Relaxed structures: In5P2As3

In In5P2As3, one P atom in 6 (site 2 of 2) was replaced by C, Si or Se. All runs used one cell of 30 atoms, in which the atoms and the lattice relaxed.

C substituting for P (site 2 of 2) in In5P2As3 (Cm), 1 in 6, relaxed in PBEsol (GPAW):
30
Lattice="-6.2873 -3.63 -0.0298 6.2876 -3.6305 0.0149 2.1569 1.2453 17.1433" pbc="T T T"
As -2.106 -3.636 0.02
As 2.099 -3.637 0.046
As 6.283 -3.625 0.061
In -2.082 -3.622 2.65
In 2.11 -3.623 2.675
In 0.013 0.008 2.675
As 0.006 -4.825 3.604
As -2.079 -1.213 3.604
As 2.098 -1.209 3.615
In 0.023 -4.537 6.269
In -1.821 -1.342 6.269
In 1.873 -1.339 6.28
P 2.116 -6.037 6.822
P 4.213 -2.41 6.837
C 0.022 -2.407 6.921
In 0.036 -2.4 9.128
In -4.155 -2.398 9.334
In 4.229 -2.399 9.364
P -2.036 -3.596 10.124
P 2.1 -3.594 10.137
P 0.033 -0.014 10.137
In -2.032 -3.594 12.643
In 2.13 -3.587 12.656
In 0.054 0.008 12.656
As 0.045 -4.829 13.6
As 4.224 -4.808 13.615
As 2.153 -1.177 13.633
In 0.063 -4.808 16.211
In 4.251 -4.803 16.226
In 2.161 -1.172 16.25

Si substituting for P (site 2 of 2) in In5P2As3 (Cm), 1 in 6, relaxed in PBEsol (GPAW):
30
Lattice="-6.3693 -3.6773 -0.0309 6.3692 -3.6771 0.0154 2.1862 1.2622 17.2932" pbc="T T T"
As -2.125 -3.678 -0.006
As 2.112 -3.678 -0.001
As -0.006 -0.009 -0.001
In -2.099 -3.663 2.627
In 2.117 -3.663 2.631
In 0.009 -0.012 2.631
As 0.007 -4.922 3.527
As 4.233 -4.887 3.542
As 2.141 -1.215 3.55
In 0.026 -4.886 6.18
In -2.096 -1.212 6.18
In 2.153 -1.209 6.209
P 2.145 -6.114 6.933
Si 0.018 -2.441 6.933
P 4.27 -2.44 6.948
In 2.161 -6.105 9.485
In 0.049 -2.423 9.491
In 4.286 -2.43 9.5
P -2.089 -3.657 10.289
P 2.166 -3.659 10.316
P 6.406 -3.649 10.331
In 2.184 -3.655 12.846
In -2.074 -3.649 12.822
In 6.419 -3.635 12.861
As 0.047 -4.866 13.753
As -2.067 -1.203 13.753
As 2.166 -1.201 13.753
In 0.06 -4.865 16.374
In -2.06 -1.193 16.374
In 2.184 -1.19 16.373

Se substituting for P (site 2 of 2) in In5P2As3 (Cm), 1 in 6, relaxed in PBEsol (GPAW):
30
Lattice="-6.4302 -3.7125 0.0014 6.4246 -3.7027 -0.0007 2.1406 1.2359 17.2455" pbc="T T T"
In -2.156 -3.715 2.612
In 2.148 -3.71 2.611
In 6.425 -3.693 2.61
As -0.002 -4.936 3.487
As -2.136 -1.24 3.487
As 2.137 -1.237 3.49
In -0.011 -5.098 6.094
In 4.144 -4.869 6.094
In 2.264 -1.163 6.1
Se -0.009 -2.476 6.923
P 2.134 -6.176 6.977
P 4.282 -2.473 6.976
In -4.286 -2.474 9.543
In 4.284 -2.468 9.542
In -0.002 -2.472 9.641
P -2.152 -3.713 10.286
P 2.151 -3.711 10.288
P 6.426 -3.691 10.287
In -2.152 -3.713 12.849
In 2.14 -3.711 12.849
In 6.421 -3.7 12.848
As -0.005 -4.941 13.722
As -2.142 -1.239 13.722
As 2.136 -1.238 13.716
In 2.139 -1.236 16.345
In -0.007 -4.945 16.351
In -2.146 -1.239 16.351
As -4.287 -2.477 17.232
As -0.002 -2.472 17.233
As 4.281 -2.468 17.231
